ScTi3Ag4 (I4mm)

ScTi3Ag4 was built from ZrAu (P4/nmm) by replacing 25% of the Zr by Sc in an ordered pattern, then replacing Au by Ag, then replacing Zr by Ti.

Our DFT code relaxed the cell in r2SCAN, with our DFT code's soft PAW datasets, plane waves to 500 eV, Gaussian smearing of 0.1 eV. That geometry also served for RPA@r2SCAN (VASP). A copy was also relaxed with the hybrid HSE12 (our DFT code) and PBEsol (our DFT code).

Computing times, on virtual CPUs of a shared AMD EPYC server
Method | k-points | One run
r2SCAN (our DFT code) | 8×8×8 | 1.7 min on 1 CPU
PBEsol (our DFT code) | 8×8×8 | 52 s on 1 CPU
r2SCAN+SOC (our DFT code) | 8×8×8 | 2 min on 2 CPUs
HSE12 (our DFT code) | 7×7×7 | 2.5 min on 8 CPUs
RPA@r2SCAN (VASP) | n/a | not given
One run is the wall time to compute the 8-atom cell from scratch, at fixed geometry with those k-points, plus any analysis of its bands, orbitals and charges, which differs between methods. The RPA's time for a cell covers about twenty starts of its program, on the primitive cell and several k-meshes, which count as one run.

The RPA's numerical error is about 5 meV per atom in a crystal with a clear gap and 15 in one without, or at times three times that, so it doesn't resolve smaller differences. HSE12 tends to make a metal's bands too wide and its moments too large, so a GGA is often nearer to measurement. HSE12 is a refit of the screened hybrid HSE06, with more exact exchange. The density of states is a broadened average over interpolated bands, and can be 20% or more from the value at the Fermi level itself.

Tetragonal, I4mm (No. 107), with a = 4.684 Å, c = 12.825 Å
Sc 2a (0, 0, 0.8175)
Ti 2a (0, 0, 0.3117), 4b (0, 1/2, 0.1821)
Ag 2a (0, 0, 0.0654), 2a (0, 0, 0.5633), 4b (0, 1/2, 0.4389)

Formation energy (eV/atom): r2SCAN gives −0.056, PBEsol gives −0.089, RPA@r2SCAN gives −0.061
Volume per atom (Å³): r2SCAN gives 17.59, HSE12 gives 17.65, PBEsol gives 17.08
Bulk modulus (GPa): PBEsol gives 118
Density of states at E_F (states/eV per atom): r2SCAN gives 0.66, HSE12 gives 0.51, PBEsol gives 0.68
Shear modulus (GPa): PBEsol gives 51
Debye temperature from elasticity (K): PBEsol gives 338
Highest phonon at Γ (cm⁻¹): r2SCAN gives 278, PBEsol gives 280

It has no band gap in r2SCAN. It has none in HSE12 either.

At 0 K, r2SCAN finds no imaginary vibration at the zone centre.